Relaxed structures: Nb4AlC3

The amount of Li in Nb4AlC3 was varied, by putting it in place of one Nb atom (3-fold site) in cells of 48 and 16 atoms. In each cell the atoms and the lattice relaxed.

Nb4AlC3 (P63/mmc), relaxed in SCAN (VASP):
{"group": "P6_3/mmc", "cell": {"a": 3.152, "c": 24.292}, "sites": [["Al", "2c", "1/3", "2/3", 0.25], ["C", "2a", 0, 0, 0], ["C", "4f", "1/3", "2/3", 0.6088], ["Nb", "4e", 0, 0, 0.1576], ["Nb", "4f", "1/3", "2/3", 0.0554]]}

Li substituting for Nb (3-fold site) in Nb4AlC3 (P63/mmc), 4.17% Li, relaxed in r2SCAN (VASP):
{"group": "P31m", "cell": {"a": 5.434, "c": 24.301}, "sites": [["Al", "3c", 0, 0.3332, 0.2497], ["Al", "3c", 0, 0.6676, 0.7504], ["C", "1a", 0, 0, 0.0014], ["C", "1a", 0, 0, 0.4993], ["C", "2b", "1/3", "2/3", 0.0006], ["C", "2b", "1/3", "2/3", 0.4994], ["C", "3c", 0, 0.3331, 0.608], ["C", "3c", 0, 0.3404, 0.8924], ["C", "3c", 0, 0.6665, 0.1081], ["C", "3c", 0, 0.6665, 0.3913], ["Li", "1a", 0, 0, 0.8453], ["Nb", "1a", 0, 0, 0.158], ["Nb", "1a", 0, 0, 0.3424], ["Nb", "1a", 0, 0, 0.6574], ["Nb", "2b", "1/3", "2/3", 0.1577], ["Nb", "2b", "1/3", "2/3", 0.3424], ["Nb", "2b", "1/3", "2/3", 0.656], ["Nb", "2b", "1/3", "2/3", 0.8448], ["Nb", "3c", 0, 0.3321, 0.0542], ["Nb", "3c", 0, 0.3333, 0.4445], ["Nb", "3c", 0, 0.6674, 0.5547], ["Nb", "3c", 0, 0.6775, 0.9447]]}

Li substituting for Nb (3-fold site) in Nb4AlC3 (P63/mmc), 4.17% Li, relaxed in PBEsol (Quantum ESPRESSO):
{"group": "P31m", "cell": {"a": 5.4, "c": 24.165}, "sites": [["Al", "3c", 0, 0.3331, 0.2498], ["Al", "3c", 0, 0.6695, 0.7506], ["C", "1a", 0, 0, 0.0011], ["C", "1a", 0, 0, 0.4995], ["C", "2b", "1/3", "2/3", 0.0004], ["C", "2b", "1/3", "2/3", 0.4995], ["C", "3c", 0, 0.3332, 0.6081], ["C", "3c", 0, 0.3393, 0.8922], ["C", "3c", 0, 0.6665, 0.3914], ["C", "3c", 0, 0.6666, 0.108], ["Li", "1a", 0, 0, 0.8449], ["Nb", "1a", 0, 0, 0.1577], ["Nb", "1a", 0, 0, 0.3426], ["Nb", "1a", 0, 0, 0.6572], ["Nb", "2b", "1/3", "2/3", 0.1575], ["Nb", "2b", "1/3", "2/3", 0.3426], ["Nb", "2b", "1/3", "2/3", 0.6561], ["Nb", "2b", "1/3", "2/3", 0.8447], ["Nb", "3c", 0, 0.3325, 0.0541], ["Nb", "3c", 0, 0.3333, 0.4447], ["Nb", "3c", 0, 0.6672, 0.5547], ["Nb", "3c", 0, 0.676, 0.9449]]}

Li substituting for Nb (3-fold site) in Nb4AlC3 (P63/mmc), 12.5% Li, relaxed in r2SCAN (VASP) (doubtful):
16
Lattice="3.1408 0 0 -1.5704 2.72 0 0 0 24.5543" pbc="T T T"
Nb 0 1.813 1.327
C 1.57 0.907 2.397
Li 0 0 3.592
Al 0 1.813 6.284
Nb 0 0 8.553
C 1.57 0.907 9.73
Nb 0 1.813 11.025
C 0 0 12.368
Nb 1.57 0.907 13.704
C 0 1.813 14.994
Nb 0 0 16.18
Al 1.57 0.907 18.43
Nb 0 0 20.667
C 0 1.813 21.85
Nb 1.57 0.907 23.161
C 0 0 24.45

Li substituting for Nb (3-fold site) in Nb4AlC3 (P63/mmc), 12.5% Li, relaxed in PBEsol (Quantum ESPRESSO):
16
Lattice="3.1218 0 0 -1.5609 2.7035 0 0 0 24.3331" pbc="T T T"
Nb 0 1.802 1.329
C 1.561 0.901 2.418
Li 0 0 3.572
Al 0 1.802 6.188
Nb 0 0 8.447
C 1.561 0.901 9.616
Nb 0 1.802 10.905
C 0 0 12.237
Nb 1.561 0.901 13.565
C 0 1.802 14.85
Nb 0 0 16.025
Al 1.561 0.901 18.269
Nb 0 0 20.499
C 0 1.802 21.673
Nb 1.561 0.901 22.976
C 0 0 24.263

Li substituting for Nb (3-fold site) in Nb4AlC3 (P63/mmc), 12.5% Li, relaxed in SCAN (VASP):
16
Lattice="3.1517 0 0 -1.5759 2.7295 0 0 0 24.5904" pbc="T T T"
Nb 0 1.82 1.314
C 1.576 0.91 2.399
Li 0 0 3.592
Al 0 1.82 6.298
Nb 0 0 8.565
C 1.576 0.91 9.748
Nb 0 1.82 11.052
C 0 0 12.403
Nb 1.576 0.91 13.744
C 0 1.82 15.041
Nb 0 0 16.231
Al 1.576 0.91 18.458
Nb 0 0 20.669
C 0 1.82 21.858
Nb 1.576 0.91 23.175
C 0 0 24.471
